Relaxed structures: Ga4Se3S

In Ga4Se3S, every Ga atom was replaced by Al or In. Each began in the structure of Ga4Se3S, and the atoms and the lattice relaxed within its symmetry.

Al4Se3S (P3m1), held on the lattice of Ga4Se3S, relaxed in PBE+D3(BJ) (GPAW):
{"group": "P3m1", "cell": {"a": 3.74, "c": 15.773}, "sites": [["Al", "1a", 0, 0, 0.0784], ["Al", "1a", 0, 0, 0.9163], ["Al", "1c", "2/3", "1/3", 0.4246], ["Al", "1c", "2/3", "1/3", 0.5868], ["S", "1b", "1/3", "2/3", 0.6484], ["Se", "1b", "1/3", "2/3", 0.3506], ["Se", "1c", "2/3", "1/3", 0.1524], ["Se", "1c", "2/3", "1/3", 0.8425]]}
